Crystal record: Sc2Cr17C2 (C2/m)

The starting structure is that of Er2Fe17C2 (C2/m), with Fe replaced by Cr, and Er replaced by Sc.

Method
VASP relaxed the atoms and the lattice in PBE, with PBE PAW potentials (C, Sc_sv, Cr_pv), a 520 eV cutoff, Gaussian smearing of 0.1 eV and 4×4×4 k-points along the computed cell's own vectors. The spins are collinear and spin–orbit coupling is left out, so no moment has an orbital part. An atom's moment is the part within a sphere round it, so the atoms' moments needn't add up to the cell's.

Computing times, on virtual CPUs of a shared server
Method | k-points | Work | Runs | Total CPU time
PBE (VASP) | 4×4×4 | 1 cell of 21 atoms, relaxed | 3 | 3.9 h
A total includes any relaxation, mostly from another method's geometry, and further runs for band edges, spin states, other properties or references, whose cells and meshes can differ.

The PBE formation energy is against the pure elements, each relaxed by the same method, and has no fitted corrections. In a test on known compounds, such values lay typically 0.05 eV per atom from measured enthalpies, and over 0.18 in one case of ten.

Structure
The crystal is monoclinic, C2/m (No. 12), with a = 9.823 Å, b = 8.157 Å, c = 6.569 Å, β = 98.8°. These and the sites are of the conventional cell, and the computed one has 21 atoms.

Element | Site | Position | Spin moment in PBE (μB)
C | 4f | 1/4, 1/4, 1/2 | 0.00
Sc | 4i | 0.3378, 0, 0.6562 | 0.00
Cr | 4i | 0.0904, 0, 0.9058 | 0.00
Cr | 4g | 0, 0.3189, 0 | 0.00
Cr | 8j | 0.1377, 0.1477, 0.2762 | 0.00
Cr | 4i | 0.3412, 0, 0.1542 | 0.00
Cr | 8j | 0.4010, 0.2507, 0.3403 | 0.00
Cr | 2c | 0, 0, 1/2 | 0.00
Cr | 4e | 1/4, 1/4, 0 | 0.00

Results
Property | Method and value
Net spin moment of the 21-atom cell | PBE gives 0.00 μB
Formation energy | PBE gives 0.062 eV/atom
Volume | PBE gives 12.39 Å³ per atom

In PBE the state given has no atom with a moment of 0.1 μB or more, and no gap or one of under 0.1 eV. Its spins started with sizes of 3 μB on Cr. The crystal was relaxed from a start with parallel spins. No antiparallel start was tried, and one might keep its moments. The relaxation kept the symmetry of the atoms and their starting spins. Any distortions of under 0.02 Å were then averaged out.

As the formation energy is positive, the crystal is unstable against its elements in this method.